Computed properties of PbTa2O6 (C2/m)

This crystal was built from PbNb2O6 (C2/m) by replacing Nb by Ta.

Method
r2SCAN: meta-GGA DFT (our DFT code), gave the structure
HSE06: hybrid DFT (our DFT code), at the r2SCAN geometry
PBEsol: plane-wave DFT (our DFT code), relaxed for itself
PBE0+SOC: hybrid DFT (our DFT code), at the r2SCAN geometry

Computing times, on virtual CPUs of a shared AMD EPYC server
Method | k-points | One run
r2SCAN (our DFT code) | 7×7×4 | 43 s on 1 CPU
PBEsol (our DFT code) | 7×7×4 | 31 s on 1 CPU
TASK (VASP) | 7×7×4 | not given
r2SCAN+rVV10 (our DFT code) | 7×7×4 | 37 s on 2 CPUs
HSE06 (our DFT code) | 4×4×2 | 31 s on 1 CPU
PBE0+SOC (our DFT code) | 4×4×2 | 1.9 min on 2 CPUs
HSE06+BSE (VASP) | 9×9×5 | not given
One run is the wall time to compute the 9-atom cell from scratch, at fixed geometry with those k-points, plus any analysis of its bands, orbitals and charges, which differs between methods. The time of a method with +BSE in its name includes its semilocal bands and screening, but not the run whose gap it borrows.

A static permittivity above about 25 can be sensitive to the pseudopotential for Ta. Programs then differ by 10 to 40%, and two that agree can share an error. PBE0 is a global hybrid on PBE. PBE0 typically makes a semiconductor's gap 0.5 eV too wide.

Structure
data_PbTa2O6
_symmetry_space_group_name_H-M 'C2/m'
_symmetry_Int_Tables_number 12
_cell_length_a 10.004
_cell_length_b 3.856
_cell_length_c 7.603
_cell_angle_alpha 90
_cell_angle_beta 114.2
_cell_angle_gamma 90
loop_
_atom_site_label
_atom_site_fract_x
_atom_site_fract_y
_atom_site_fract_z
O1 0.0109 0 0.6722
O2 0.301 0 0.4376
O3 0.6787 0 0.1421
Ta1 0.1751 0 0.6156
Pb1 0 0 0

Ta has 6 O at 1.82 to 2.22 Å; Pb has 6 O at 2.54 to 2.55 Å.

Properties
Property | Method and value
Band gap (eV) | r2SCAN gives 3.42, HSE06 gives 4.27, PBEsol gives 2.90, PBE0+SOC gives 4.70
Formation energy (eV/atom) | r2SCAN gives −2.718, PBEsol gives −2.535
Volume per atom (Å³) | r2SCAN gives 14.86, PBEsol gives 14.75
Mean static permittivity | r2SCAN gives 26.9, PBEsol gives 25.8
Bulk modulus (GPa) | PBEsol gives 99
Harmonic-mean electron mass (m_e) | r2SCAN gives 1.002, PBEsol gives 0.945
Harmonic-mean hole mass (m_e) | PBEsol gives 0.72

In r2SCAN the gap is indirect; the valence edge is mainly O p and Pb s; the conduction edge is mainly Ta d. Excitons were added by the Bethe-Salpeter equation (HSE06+BSE, in VASP), on r2SCAN bands moved rigidly to the gap of HSE06. In tests, such excitons' binding energies lay 10 to 90% above those of published calculations. The ions are held still. In a polar crystal their screening weakens the real binding, at times severalfold if it is well under 1 eV. The equation's k-mesh and limited bands can put its refractive index 5% off, or 10% near the absorption edge. HSE06's gap is often 1 to 3 eV too narrow in a wide-gap crystal, and about 1 eV in a thin film, which puts the excitons too low by as much, and an index up to 15% too high. In HSE06+BSE, the lowest direct exciton's binding energy is 0.57 eV, the lowest bright exciton's energy is 4.11 eV and the mean refractive index at 589 nm is 2.21. The binding energy counts from the smallest direct gap, and that exciton is dark or weak.

Stability
At 0 K, r2SCAN finds no imaginary vibration at the zone centre.